Relaxed structures: ZrCu2Zn10

In ZrCu2Zn10, one Zn atom in 20 (10-fold site) was replaced by Mg, Cd or Au. All runs used one cell of 26 atoms, in which the atoms and the lattice relaxed.

ZrCu2Zn10 (P-1), relaxed in r2SCAN:
{"group": "P-1", "cell": {"a": 4.97, "b": 6.557, "c": 6.57, "alpha": 81.78, "beta": 67.87, "gamma": 67.8}, "sites": [["Cu", "1c", 0, 0.5, 0], ["Cu", "1e", 0.5, 0.5, 0], ["Zn", "1b", 0, 0, 0.5], ["Zn", "1f", 0.5, 0, 0.5], ["Zn", "2i", 0.0079, 0.6445, 0.341], ["Zn", "2i", 0.2866, 0.217, 0.2095], ["Zn", "2i", 0.3477, 0.6443, 0.6588], ["Zn", "2i", 0.4958, 0.2172, 0.7904], ["Zr", "1a", 0, 0, 0]]}

ZrCu2Zn10 (P-1), relaxed in PBEsol:
{"group": "P-1", "cell": {"a": 4.948, "b": 6.522, "c": 6.541, "alpha": 81.78, "beta": 67.86, "gamma": 67.78}, "sites": [["Cu", "1c", 0, 0.5, 0], ["Cu", "1e", 0.5, 0.5, 0], ["Zn", "1b", 0, 0, 0.5], ["Zn", "1f", 0.5, 0, 0.5], ["Zn", "2i", 0.0079, 0.6449, 0.3406], ["Zn", "2i", 0.2871, 0.2163, 0.2091], ["Zn", "2i", 0.3473, 0.6447, 0.6592], ["Zn", "2i", 0.496, 0.2165, 0.7907], ["Zr", "1a", 0, 0, 0]]}

ZrCu2Zn10 (P-1), relaxed in HSE06:
{"group": "P-1", "cell": {"a": 5.031, "b": 6.65, "c": 6.656, "alpha": 81.81, "beta": 67.88, "gamma": 67.86}, "sites": [["Cu", "1c", 0, 0.5, 0], ["Cu", "1e", 0.5, 0.5, 0], ["Zn", "1b", 0, 0, 0.5], ["Zn", "1f", 0.5, 0, 0.5], ["Zn", "2i", 0.0082, 0.6458, 0.3388], ["Zn", "2i", 0.2875, 0.2162, 0.2079], ["Zn", "2i", 0.3462, 0.6456, 0.661], ["Zn", "2i", 0.4954, 0.2163, 0.792], ["Zr", "1a", 0, 0, 0]]}

Mg substituting for Zn (10-fold site) in ZrCu2Zn10 (P-1), 1 in 20, relaxed in r2SCAN:
26
Lattice="2.5226 0.0012 -6.1374 2.5066 -6.0597 -0.0054 -7.5234 -0.0069 -6.1192" pbc="T T T"
Zn -2.543 -3.884 -10.188
Mg -3.751 -0.004 -9.192
Zn -5.028 -3.891 -8.206
Zn 0.055 -3.893 -8.204
Zn -2.452 -2.184 -8.203
Zn -2.523 -4.74 -7.39
Zn 2.518 -4.747 -7.422
Zn -5.041 -1.33 -7.388
Zn 0.015 -1.317 -7.416
Cu -3.759 -3.035 -6.126
Cu -1.236 -3.033 -6.132
Cu 1.264 -3.031 -6.136
Cu 3.765 -3.028 -6.139
Zr -2.487 -0.012 -6.116
Zn -2.476 -4.739 -4.865
Zn 2.513 -4.745 -4.855
Zn -4.994 -1.329 -4.863
Zn 0.01 -1.315 -4.849
Zn 0.022 -3.895 -4.052
Zn 2.474 -2.168 -4.067
Zn -2.489 -2.179 -4.047
Zn -3.712 -0.008 -3.096
Zn -1.25 -0.001 -3.064
Zn 3.718 -6.055 -3.037
Zn -0.015 -2.168 -2.081
Zr 2.493 -6.05 -0.018

Mg substituting for Zn (10-fold site) in ZrCu2Zn10 (P-1), 1 in 20, relaxed in PBEsol:
26
Lattice="2.5099 0.0011 -6.1102 2.4957 -6.0256 -0.0048 -7.4903 -0.0062 -6.094" pbc="T T T"
Zn -2.535 -3.864 -10.146
Mg -3.735 -0.004 -9.153
Zn -5.006 -3.87 -8.169
Zn 0.055 -3.874 -8.166
Zn -2.44 -2.17 -8.165
Zn -2.514 -4.718 -7.357
Zn 2.507 -4.725 -7.387
Zn -5.021 -1.317 -7.355
Zn 0.014 -1.304 -7.381
Cu -3.742 -3.017 -6.1
Cu -1.231 -3.016 -6.105
Cu 1.258 -3.014 -6.109
Cu 3.747 -3.011 -6.112
Zr -2.478 -0.012 -6.089
Zn -2.464 -4.717 -4.846
Zn 2.501 -4.723 -4.836
Zn -4.971 -1.316 -4.844
Zn 0.009 -1.302 -4.83
Zn 2.46 -2.153 -4.051
Zn 0.02 -3.875 -4.037
Zn -2.479 -2.164 -4.032
Zn -3.696 -0.008 -3.084
Zn -1.245 -0.001 -3.051
Zn 3.701 -6.02 -3.023
Zn -0.015 -2.153 -2.07
Zr 2.483 -6.016 -0.018

Mg substituting for Zn (10-fold site) in ZrCu2Zn10 (P-1), 1 in 20, relaxed in HSE06:
26
Lattice="2.5528 0.0011 -6.2165 2.5347 -6.1546 -0.0064 -7.6058 -0.0073 -6.1948" pbc="T T T"
Zn -2.559 -3.956 -10.33
Mg -3.79 -0.005 -9.308
Zn -5.08 -3.96 -8.298
Zn 0.05 -3.965 -8.295
Zn -2.486 -2.208 -8.293
Zn -2.544 -4.819 -7.477
Zn 2.548 -4.827 -7.507
Zn -5.09 -1.344 -7.472
Zn 0.016 -1.335 -7.503
Cu -3.799 -3.082 -6.203
Cu -1.25 -3.081 -6.207
Cu 1.281 -3.078 -6.214
Cu 3.811 -3.076 -6.222
Zr -2.517 -0.012 -6.193
Zn -2.507 -4.821 -4.935
Zn 2.545 -4.822 -4.925
Zn -5.054 -1.345 -4.93
Zn 0.013 -1.329 -4.921
Zn 0.021 -3.965 -4.117
Zn -2.517 -2.205 -4.109
Zn 2.511 -2.191 -4.134
Zn 3.761 -6.15 -3.076
Zn -3.753 -0.008 -3.136
Zn -1.263 -0.002 -3.103
Zn -0.013 -2.193 -2.095
Zr 2.525 -6.146 -0.02

Cd substituting for Zn (10-fold site) in ZrCu2Zn10 (P-1), 1 in 20, relaxed in r2SCAN:
26
Lattice="2.5225 0.0011 -6.1338 2.5152 -6.081 -0.0019 -7.5573 -0.0068 -6.1297" pbc="T T T"
Zn -2.598 -3.882 -10.192
Cd -3.776 -0.004 -9.198
Zn -5.064 -3.913 -8.206
Zn 0.084 -3.884 -8.206
Zn -2.439 -2.207 -8.205
Zn 2.524 -4.766 -7.414
Zn -2.577 -4.748 -7.384
Zn -5.1 -1.348 -7.383
Zn 0.008 -1.315 -7.414
Zr 5.01 -6.079 -6.147
Cu -3.78 -3.045 -6.132
Cu -1.246 -3.037 -6.143
Cu 1.26 -3.041 -6.134
Cu 3.767 -3.046 -6.124
Zr -2.49 -0.004 -6.12
Zn 2.512 -4.768 -4.853
Zn -2.459 -4.743 -4.88
Zn -4.982 -1.342 -4.88
Zn -0.004 -1.316 -4.853
Zn 0.012 -3.908 -4.054
Zn -2.496 -2.178 -4.058
Zn 2.436 -2.199 -4.061
Zn -3.705 -0.006 -3.109
Zn -1.259 -0.001 -3.066
Zn 3.703 -6.078 -3.024
Zn -0.014 -2.176 -2.079

Cd substituting for Zn (10-fold site) in ZrCu2Zn10 (P-1), 1 in 20, relaxed in PBEsol:
26
Lattice="2.5118 0.0011 -6.1067 2.5028 -6.0473 -0.0027 -7.5157 -0.0058 -6.0987" pbc="T T T"
Zn -2.572 -3.864 -10.147
Cd -3.753 -0.004 -9.154
Zn -5.034 -3.893 -8.164
Zn 0.078 -3.865 -8.167
Zn -2.431 -2.19 -8.164
Zn 2.513 -4.744 -7.379
Zn 0.01 -1.302 -7.377
Zn -2.561 -4.727 -7.347
Zn -5.071 -1.335 -7.347
Cu -3.757 -3.028 -6.102
Cu -1.238 -3.019 -6.114
Cu 1.256 -3.024 -6.106
Cu 3.75 -3.03 -6.098
Zr -2.476 -0.002 -6.092
Zr 2.486 0.001 -6.117
Zn -2.444 -4.721 -4.857
Zn -4.954 -1.328 -4.857
Zn 2.502 -4.746 -4.835
Zn 0 -1.305 -4.833
Zn 0.016 -3.888 -4.038
Zn -2.481 -2.162 -4.04
Zn 2.434 -2.184 -4.045
Zn -3.686 -0.005 -3.093
Zn -1.251 -0.001 -3.051
Zn 3.687 -6.045 -3.012
Zn -0.015 -2.162 -2.068

Cd substituting for Zn (10-fold site) in ZrCu2Zn10 (P-1), 1 in 20, relaxed in HSE06:
26
Lattice="2.5503 0.0004 -6.2147 2.542 -6.1738 -0.0031 -7.6363 -0.0074 -6.2088" pbc="T T T"
Zn -2.604 -3.956 -10.34
Cd -3.815 -0.005 -9.318
Zn -5.113 -3.982 -8.303
Zn 0.066 -3.956 -8.298
Zn -2.483 -2.228 -8.298
Zn -2.597 -4.826 -7.475
Zn 2.549 -4.846 -7.503
Zn -5.149 -1.361 -7.472
Zn 0.006 -1.332 -7.503
Cu -3.819 -3.092 -6.212
Cu -1.262 -3.08 -6.219
Cu 1.275 -3.088 -6.215
Cu 3.812 -3.096 -6.211
Zr -2.517 -0.004 -6.198
Zr 2.525 0.001 -6.229
Zn -2.488 -4.824 -4.952
Zn 2.543 -4.845 -4.927
Zn -5.04 -1.358 -4.949
Zn 0 -1.331 -4.926
Zn 0.015 -3.976 -4.121
Zn -2.524 -2.203 -4.121
Zn 2.484 -2.221 -4.132
Zn 3.748 -6.172 -3.067
Zn -3.749 -0.005 -3.147
Zn -1.272 -0.002 -3.106
Zn -0.016 -2.201 -2.094

Au substituting for Zn (10-fold site) in ZrCu2Zn10 (P-1), 1 in 20, relaxed in r2SCAN:
26
Lattice="2.5066 0.0008 -6.1269 2.496 -6.0958 -0.0036 -7.4828 -0.0015 -6.1117" pbc="T T T"
Zn -2.509 -3.921 -10.169
Au -3.732 -0.001 -9.179
Zn -5.002 -3.928 -8.195
Zn 0.038 -3.911 -8.196
Zn -2.459 -2.176 -8.192
Zn -2.527 -4.752 -7.386
Zn 2.502 -4.779 -7.404
Zn -5.025 -1.33 -7.367
Zn 0.005 -1.326 -7.409
Zr 0.033 -6.084 -6.107
Cu 3.754 -3.062 -6.13
Cu -3.737 -3.049 -6.117
Cu -1.239 -3.033 -6.12
Cu 1.257 -3.048 -6.125
Zr 2.482 -0.011 -6.143
Zn -2.45 -4.767 -4.867
Zn 2.51 -4.77 -4.841
Zn -4.948 -1.346 -4.849
Zn 0.012 -1.317 -4.846
Zn 2.476 -2.185 -4.054
Zn 0.02 -3.917 -4.042
Zn -2.473 -2.17 -4.039
Zn -1.191 -6.093 -3.091
Zn -1.244 0 -3.06
Zn 1.199 -0.003 -3.032
Zn -0.012 -2.179 -2.081

Au substituting for Zn (10-fold site) in ZrCu2Zn10 (P-1), 1 in 20, relaxed in PBEsol:
26
Lattice="2.5007 0.001 -6.0992 2.4865 -6.0607 -0.0048 -7.4503 -0.0011 -6.0781" pbc="T T T"
Zn -2.488 -3.9 -10.12
Au -3.712 0 -9.133
Zn -4.98 -3.908 -8.15
Zn 0.039 -3.89 -8.156
Zn -2.45 -2.16 -8.151
Zn 2.496 -4.757 -7.366
Zn 0.009 -1.314 -7.372
Zn -2.514 -4.728 -7.347
Zn -5.003 -1.319 -7.327
Zr 0.034 -6.048 -6.081
Cu -3.719 -3.031 -6.086
Cu -1.231 -3.014 -6.091
Cu 1.256 -3.03 -6.096
Cu 3.743 -3.045 -6.102
Zr 2.478 -0.011 -6.112
Zn -2.436 -4.743 -4.844
Zn 2.503 -4.746 -4.82
Zn -4.924 -1.334 -4.825
Zn 0.016 -1.303 -4.826
Zn 0.024 -3.896 -4.026
Zn -2.458 -2.154 -4.022
Zn 2.473 -2.169 -4.037
Zn -1.183 -6.058 -3.078
Zn -1.237 0 -3.044
Zn 1.195 -0.003 -3.016
Zn -0.012 -2.165 -2.068

Au substituting for Zn (10-fold site) in ZrCu2Zn10 (P-1), 1 in 20, relaxed in HSE06:
26
Lattice="2.5308 0.002 -6.2043 2.5191 -6.1857 -0.0028 -7.5592 -0.0035 -6.1907" pbc="T T T"
Zn -2.523 -3.999 -10.312
Au -3.771 -0.001 -9.296
Zn -5.052 -3.999 -8.288
Zn 0.021 -3.987 -8.288
Zn -2.501 -2.189 -8.283
Zn 2.523 -4.854 -7.486
Zn -2.549 -4.832 -7.476
Zn -5.068 -1.339 -7.456
Zn -0.001 -1.343 -7.495
Zr 0.029 -6.173 -6.181
Cu -3.777 -3.095 -6.195
Cu -1.256 -3.081 -6.196
Cu 1.268 -3.092 -6.202
Zr 2.507 -0.012 -6.223
Zn -2.486 -4.851 -4.935
Zn 2.536 -4.842 -4.91
Zn -5.005 -1.358 -4.915
Zn 0.012 -1.33 -4.919
Zn 0.017 -3.985 -4.106
Zn -2.502 -2.191 -4.103
Zn 2.515 -2.198 -4.116
Zn -1.216 -6.183 -3.123
Zn -1.257 0 -3.099
Zn 1.22 -0.004 -3.077
Zn -0.012 -2.201 -2.094
Cu 1.261 -3.105 -0.004
